Na2AlI3 (Immm)

Na2AlI3 was modelled from Na2GaI3 (Immm) by replacing Ga by Al.

Structure relaxed by r2SCAN in our DFT code. Also run on that structure: the hybrid HSE06 (VASP). Relaxed separately: PBEsol (our DFT code) and the machine-learned potential PET-MAD-S 1.6.

Computing times, on virtual CPUs of a shared AMD EPYC server
Method | k-points | One run
r2SCAN (our DFT code) | 6×6×6 | 46 s on 1 CPU
PBEsol (our DFT code) | 6×6×6 | 31 s on 1 CPU
SCAN (GPAW) | 6×6×6 | not given
TASK (GPAW) | 6×6×6 | not given
HSE06 (VASP) | 3×3×3 | not given
PET-MAD-S 1.6 | n/a | under 1 s on 1 CPU
One run is the wall time to compute the 6-atom cell from scratch, at fixed geometry with those k-points, plus any analysis of its bands, orbitals and charges, which differs between methods.

Spin-orbit coupling is left out of the properties listed below, though the crystal holds I. The formation energy's elemental references include the I2 molecule.

Band gap (eV): r2SCAN gives 2.02, HSE06 gives 2.45, PBEsol gives 1.54
Formation energy (eV/atom): r2SCAN gives −1.057, PBEsol gives −0.962, PET-MAD-S 1.6 gives −1.060
Volume per atom (Å³): r2SCAN gives 35.02, PBEsol gives 33.45, PET-MAD-S 1.6 gives 34.29
Mean static permittivity: PBEsol gives 19.9
Bulk modulus (GPa): PBEsol gives 18, PET-MAD-S 1.6 gives 18
Harmonic-mean hole mass (m_e): r2SCAN gives 0.45, PBEsol gives 0.41

In r2SCAN the gap is indirect; the valence edge is mainly Al s and I p; the conduction edge is mainly Al p.

At 0 K, r2SCAN finds a vibration that is very soft or unstable, though PBEsol finds no imaginary vibration at the zone centre.

{"space_group": "Immm (No. 71)", "abc_angstrom": [4.616, 6.536, 13.929], "angles": [90, 90, 90], "sites": [["Na", "4i", 0, 0, 0.3346], ["Al", "2a", 0, 0, 0], ["I", "2d", 0, 0.5, 0], ["I", "4j", 0.5, 0, 0.1726]]}

Na has 6 I at 3.23 to 3.27 Å; Al has 6 I at 3.27 to 3.33 Å.